Relaxed structures: TaS2

In TaS2, every Ta atom was replaced by V or Mn. Each began in the structure of TaS2, and the atoms and the lattice relaxed within its symmetry.

TaS2 (R-3m), relaxed in rVV10 (our DFT code):
{"group": "R-3m", "cell": {"a": 3.404, "c": 18.251}, "sites": [["S", "6c", 0, 0, 0.2489], ["Ta", "3a", 0, 0, 0]]}

TaS2 (R-3m), relaxed in LDA (VASP):
{"group": "R-3m", "cell": {"a": 3.297, "c": 17.821}, "sites": [["S", "6c", 0, 0, 0.247], ["Ta", "3a", 0, 0, 0]]}

VS2 (R-3m), not the ground state, relaxed in rVV10 (our DFT code) (doubtful):
{"group": "R-3m", "cell": {"a": 3.217, "c": 18.006}, "sites": [["S", "6c", 0, 0, 0.2516], ["V", "3a", 0, 0, 0]]}

VS2 (R-3m), not the ground state, relaxed in r2SCAN+rVV10 (our DFT code) (doubtful):
{"group": "R-3m", "cell": {"a": 3.176, "c": 17.995}, "sites": [["S", "6c", 0, 0, 0.2526], ["V", "3a", 0, 0, 0]]}

MnS2 (R-3m), spin-polarized, relaxed in rVV10 (our DFT code):
{"group": "R-3m", "cell": {"a": 3.368, "c": 17.119}, "sites": [["Mn", "3a", 0, 0, 0], ["S", "6c", 0, 0, 0.2558]]}

MnS2 (R-3m), spin-polarized, relaxed in LDA (VASP) (doubtful):
{"group": "R-3m", "cell": {"a": 3.121, "c": 16.757}, "sites": [["Mn", "3a", 0, 0, 0], ["S", "6c", 0, 0, 0.2515]]}

MnS2 (R-3m), spin-polarized, relaxed in vdW-DF-cx (SIESTA):
{"group": "R-3m", "cell": {"a": 3.241, "c": 16.963}, "sites": [["Mn", "3a", 0, 0, 0], ["S", "6c", 0, 0, 0.2528]]}

VS2 (R-3m), held on the lattice of TaS2, spin-polarized, relaxed in rVV10 (our DFT code):
{"group": "R-3m", "cell": {"a": 3.404, "c": 18.251}, "sites": [["S", "6c", 0, 0, 0.2565], ["V", "3a", 0, 0, 0]]}

VS2 (R-3m), held on the lattice of TaS2, spin-polarized, relaxed in r2SCAN+rVV10 (our DFT code):
{"group": "R-3m", "cell": {"a": 3.365, "c": 18.238}, "sites": [["S", "6c", 0, 0, 0.2573], ["V", "3a", 0, 0, 0]]}
